Tetragonal BaSrMnO4 from first principles

The starting structure is a calculated one from the Alexandria database (agm005057126).

HSE06: hybrid DFT (our DFT code), gave the structure
r2SCAN: meta-GGA DFT (our DFT code), relaxed for itself
PBEsol+U: plane-wave DFT (VASP; U = 4.5 eV on Mn d), at the HSE06 geometry

Computing times, on virtual CPUs of a shared AMD EPYC server
Method | k-points | One run
HSE06 (our DFT code) | 5×5×5 | 57 s on 8 CPUs
HSE06 (VASP) | 3×3×3 | not given
r2SCAN (our DFT code) | 5×5×5 | 2.2 min on 1 CPU
PBEsol+U (VASP) | 5×5×5 | not given
MS-PBEl (VASP) | 5×5×5 | not given
mBJ (VASP) | 5×5×5 | not given
HISS (our DFT code) | 3×3×3 | 56 s on 2 CPUs
PBEsol+DMFT (w2dynamics) | 10×10×10 | not given
One run is the wall time to compute the 14-atom cell from scratch, at fixed geometry with those k-points, plus any analysis of its bands, orbitals and charges, which differs between methods. Semilocal runs correct the energies, forces and stresses of HSE06 (VASP) for a coarse k-mesh, and a single run's time leaves them out. DMFT's k-points and times are for primitive cells, which can have fewer atoms, and one run covers its bands and all the iterations of its loop.

The formation energy's elemental references include antiferromagnetic fcc Mn. Bulk BaSrMnO4 was computed with one antiparallel order, which can lower its symmetry. At its relaxed geometry under PBEsol, the parallel order ends about 105 meV per magnetic atom higher, and no other order was tried.

The crystal is tetragonal (I4mm). Its 14-atom cell in extended XYZ format, in Å:
14
Lattice="3.8441 -3.8441 0 3.844 3.844 0 -1.9221 1.9221 6.4595" pbc="T T T"
O 0 0 6.435
O 1.922 -1.922 3.811
O 3.844 1.922 1.948
O 1.922 0 1.948
O 3.844 0 6.435
O 1.922 1.922 3.811
O 3.844 -1.922 1.948
O 5.766 0 1.948
Mn 1.922 -1.922 1.909
Mn 1.922 1.922 1.909
Sr 0 0 3.673
Sr 3.844 0 3.673
Ba 1.922 -1.922 6.443
Ba 1.922 1.922 6.443

Mn has 6 O at 1.90 to 1.93 Å.

Property | HSE06 | r2SCAN | PBEsol+U
Band gap (eV) | 2.11 | 0.92 | 0.66
Formation energy (eV/atom) | −2.405 | −2.706 | n/a
Volume per atom (Å³) | 13.64 | 13.72 | n/a

In HSE06 the gap is direct. The hybrid HISS in our DFT code disagrees on the band gap, giving 2.74 eV. Dynamical mean-field theory (PBEsol+DMFT in w2dynamics; U = 6.8 eV and J = 0.76 eV on Mn d; a static U of 8 eV on O p) describes the paramagnet at 600 K. Such results depend on U and J, and a gap is typically 0.6 eV off. The paramagnet is an insulator, whose states are 55% Mn d just below the gap and 85% just above. It has a gap of about 1.0 eV and unscreened d moments of up to 2.9 μB.

At 0 K, PBEsol in our DFT code finds no imaginary vibration at the zone centre.